Relaxed structures: PtS

Hydrostatic pressure was applied to PtS. The atoms and the lattice relaxed at each pressure.

PtS (P42/mmc), relaxed in LDA (GPAW):
{"group": "P4_2/mmc", "cell": {"a": 3.439, "c": 6.044}, "sites": [["Pt", "2c", 0, 0.5, 0], ["S", "2e", 0, 0, 0.25]]}

PtS (P42/mmc), relaxed in HSEsol (VASP):
{"group": "P4_2/mmc", "cell": {"a": 3.471, "c": 6.032}, "sites": [["Pt", "2c", 0, 0.5, 0], ["S", "2e", 0, 0, 0.25]]}

PtS (P42/mmc), at 3 GPa, relaxed in r2SCAN (VASP):
{"group": "P4_2/mmc", "cell": {"a": 3.46, "c": 6.109}, "sites": [["Pt", "2c", 0, 0.5, 0], ["S", "2e", 0, 0, 0.25]]}

PtS (P42/mmc), at 3 GPa, relaxed in LDA (GPAW):
{"group": "P4_2/mmc", "cell": {"a": 3.404, "c": 6.048}, "sites": [["Pt", "2c", 0, 0.5, 0], ["S", "2e", 0, 0, 0.25]]}

PtS (P42/mmc), at 3 GPa, relaxed in HSE06 (VASP):
{"group": "P4_2/mmc", "cell": {"a": 3.471, "c": 6.048}, "sites": [["Pt", "2c", 0, 0.5, 0], ["S", "2e", 0, 0, 0.25]]}

PtS (P42/mmc), at 3 GPa, relaxed in HSEsol (VASP):
{"group": "P4_2/mmc", "cell": {"a": 3.438, "c": 6.028}, "sites": [["Pt", "2c", 0, 0.5, 0], ["S", "2e", 0, 0, 0.25]]}

PtS (P42/mmc), at 6 GPa, relaxed in r2SCAN (VASP):
{"group": "P4_2/mmc", "cell": {"a": 3.427, "c": 6.108}, "sites": [["Pt", "2c", 0, 0.5, 0], ["S", "2e", 0, 0, 0.25]]}

PtS (P42/mmc), at 6 GPa, relaxed in LDA (GPAW):
{"group": "P4_2/mmc", "cell": {"a": 3.371, "c": 6.055}, "sites": [["Pt", "2c", 0, 0.5, 0], ["S", "2e", 0, 0, 0.25]]}

PtS (P42/mmc), at 6 GPa, relaxed in HSE06 (VASP):
{"group": "P4_2/mmc", "cell": {"a": 3.438, "c": 6.046}, "sites": [["Pt", "2c", 0, 0.5, 0], ["S", "2e", 0, 0, 0.25]]}

PtS (P42/mmc), at 6 GPa, relaxed in HSEsol (VASP):
{"group": "P4_2/mmc", "cell": {"a": 3.407, "c": 6.029}, "sites": [["Pt", "2c", 0, 0.5, 0], ["S", "2e", 0, 0, 0.25]]}

PtS (P42/mmc), at 9 GPa, relaxed in r2SCAN (VASP):
{"group": "P4_2/mmc", "cell": {"a": 3.395, "c": 6.109}, "sites": [["Pt", "2c", 0, 0.5, 0], ["S", "2e", 0, 0, 0.25]]}

PtS (P42/mmc), at 9 GPa, relaxed in PBEsol (VASP):
{"group": "P4_2/mmc", "cell": {"a": 3.368, "c": 6.087}, "sites": [["Pt", "2c", 0, 0.5, 0], ["S", "2e", 0, 0, 0.25]]}

PtS (P42/mmc), at 9 GPa, relaxed in LDA (GPAW):
{"group": "P4_2/mmc", "cell": {"a": 3.339, "c": 6.064}, "sites": [["Pt", "2c", 0, 0.5, 0], ["S", "2e", 0, 0, 0.25]]}

PtS (P42/mmc), at 9 GPa, relaxed in HSE06 (VASP):
{"group": "P4_2/mmc", "cell": {"a": 3.407, "c": 6.046}, "sites": [["Pt", "2c", 0, 0.5, 0], ["S", "2e", 0, 0, 0.25]]}

PtS (P42/mmc), at 9 GPa, relaxed in HSEsol (VASP):
{"group": "P4_2/mmc", "cell": {"a": 3.377, "c": 6.032}, "sites": [["Pt", "2c", 0, 0.5, 0], ["S", "2e", 0, 0, 0.25]]}
